Relaxed structures: WMoO6

Sheets with different numbers of (010) layers were taken from layered WMoO6, stacked as in the bulk. Indices refer to the conventional cell of the ordered crystal (Pmn21). Each sheet stands free in vacuum, and its atoms and in-plane lattice relaxed.

A sheet of WMoO6 (Pmn21), 2 layers, relaxed in r2SCAN+rVV10 (VASP):
16
Lattice="3.7094 0 0 0 3.8212 0 0 0 26.4486" pbc="T T F"
O 1.855 3.717 6.567
W 1.855 3.649 8.259
O 1.855 1.836 8.524
O 0 3.816 8.798
O 1.855 3.799 10.683
O 0 1.965 10.952
Mo 0 0.223 11.212
O 0 0.102 12.88
O 1.855 2.013 13.569
Mo 1.855 2.133 15.237
O 1.855 0.054 15.496
O 0 1.888 15.765
O 1.855 1.905 17.651
O 0 3.746 17.924
W 0 1.739 18.19
O 0 1.806 19.882
